Relaxed structures: HfO2

In HfO2, a fraction x of the Hf atoms was replaced by Zr. Every composition used one cell of 12 atoms with 4 of these sites, and the atoms and the lattice relaxed.

HfO2 (Pnma), relaxed in r2SCAN (VASP):
{"group": "Pnma", "cell": {"a": 5.518, "b": 3.3, "c": 6.438}, "sites": [["Hf", "4c", 0.2475, 0.25, 0.8907], ["O", "4c", 0.0227, 0.75, 0.6598], ["O", "4c", 0.1399, 0.75, 0.0754]]}

HfO2 (Pnma), relaxed in PBEsol (VASP):
{"group": "Pnma", "cell": {"a": 5.506, "b": 3.278, "c": 6.426}, "sites": [["Hf", "4c", 0.2465, 0.25, 0.8884], ["O", "4c", 0.0238, 0.75, 0.6608], ["O", "4c", 0.1405, 0.75, 0.0743]]}

Hf3ZrO8 (Pm), relaxed in r2SCAN (VASP):
{"group": "Pm", "cell": {"a": 5.533, "b": 3.313, "c": 6.455, "beta": 90.19}, "sites": [["Hf", "1a", 0.2513, 0, 0.6089], ["Hf", "1a", 0.7522, 0, 0.8913], ["Hf", "1b", 0.2475, 0.5, 0.1079], ["O", "1a", 0.0239, 0, 0.3394], ["O", "1a", 0.1405, 0, 0.9246], ["O", "1a", 0.5241, 0, 0.1602], ["O", "1a", 0.6378, 0, 0.5788], ["O", "1b", 0.3573, 0.5, 0.4244], ["O", "1b", 0.4774, 0.5, 0.8421], ["O", "1b", 0.862, 0.5, 0.0724], ["O", "1b", 0.9794, 0.5, 0.6604], ["Zr", "1b", 0.7466, 0.5, 0.3893]]}

Hf3ZrO8 (Pm), relaxed in PBEsol (VASP):
{"group": "Pm", "cell": {"a": 5.518, "b": 3.289, "c": 6.439, "beta": 90.09}, "sites": [["Hf", "1a", 0.2527, 0, 0.6114], ["Hf", "1a", 0.7532, 0, 0.8889], ["Hf", "1b", 0.2464, 0.5, 0.1107], ["O", "1a", 0.0256, 0, 0.3382], ["O", "1a", 0.1407, 0, 0.9257], ["O", "1a", 0.5242, 0, 0.1607], ["O", "1a", 0.6389, 0, 0.5769], ["O", "1b", 0.3574, 0.5, 0.4258], ["O", "1b", 0.4764, 0.5, 0.8407], ["O", "1b", 0.8609, 0.5, 0.0721], ["O", "1b", 0.9778, 0.5, 0.6616], ["Zr", "1b", 0.7458, 0.5, 0.3873]]}

HfZrO4 (Pmn21), relaxed in r2SCAN (VASP):
{"group": "Pmn2_1", "cell": {"a": 3.325, "b": 5.549, "c": 6.471}, "sites": [["Hf", "2a", 0, 0.4988, 0.6075], ["O", "2a", 0, 0.1145, 0.5757], ["O", "2a", 0, 0.2276, 0.1613], ["O", "2a", 0, 0.6062, 0.9245], ["O", "2a", 0, 0.7267, 0.3415], ["Zr", "2a", 0, 0.9965, 0.8895]]}

HfZrO4 (Pmn21), relaxed in PBEsol (VASP):
{"group": "Pmn2_1", "cell": {"a": 3.299, "b": 5.531, "c": 6.452}, "sites": [["Hf", "2a", 0, 0.4973, 0.6104], ["O", "2a", 0, 0.1127, 0.5746], ["O", "2a", 0, 0.2273, 0.1617], ["O", "2a", 0, 0.6069, 0.9258], ["O", "2a", 0, 0.7248, 0.3398], ["Zr", "2a", 0, 0.9959, 0.8876]]}

HfZr3O8 (Pm), relaxed in r2SCAN (VASP):
{"group": "Pm", "cell": {"a": 5.565, "b": 3.338, "c": 6.486, "beta": 90.27}, "sites": [["Hf", "1b", 0.2491, 0.5, 0.1068], ["O", "1a", 0.021, 0, 0.3411], ["O", "1a", 0.1419, 0, 0.928], ["O", "1a", 0.523, 0, 0.1595], ["O", "1a", 0.6384, 0, 0.5758], ["O", "1b", 0.3582, 0.5, 0.4209], ["O", "1b", 0.4746, 0.5, 0.8406], ["O", "1b", 0.864, 0.5, 0.0754], ["O", "1b", 0.9764, 0.5, 0.6623], ["Zr", "1a", 0.2522, 0, 0.6092], ["Zr", "1a", 0.7537, 0, 0.8908], ["Zr", "1b", 0.7476, 0.5, 0.3897]]}

HfZr3O8 (Pm), relaxed in PBEsol (VASP):
{"group": "Pm", "cell": {"a": 5.544, "b": 3.31, "c": 6.464, "beta": 90.13}, "sites": [["Hf", "1b", 0.2475, 0.5, 0.1099], ["O", "1a", 0.0235, 0, 0.339], ["O", "1a", 0.1418, 0, 0.9282], ["O", "1a", 0.5229, 0, 0.1604], ["O", "1a", 0.6396, 0, 0.5745], ["O", "1b", 0.3584, 0.5, 0.4231], ["O", "1b", 0.4741, 0.5, 0.8397], ["O", "1b", 0.8624, 0.5, 0.0746], ["O", "1b", 0.9755, 0.5, 0.6627], ["Zr", "1a", 0.2534, 0, 0.6116], ["Zr", "1a", 0.7542, 0, 0.8885], ["Zr", "1b", 0.7467, 0.5, 0.3878]]}

ZrO2 (Pnma), relaxed in r2SCAN (VASP):
{"group": "Pnma", "cell": {"a": 5.581, "b": 3.349, "c": 6.5}, "sites": [["O", "4c", 0.0237, 0.75, 0.6602], ["O", "4c", 0.1395, 0.75, 0.0755], ["Zr", "4c", 0.2476, 0.25, 0.891]]}
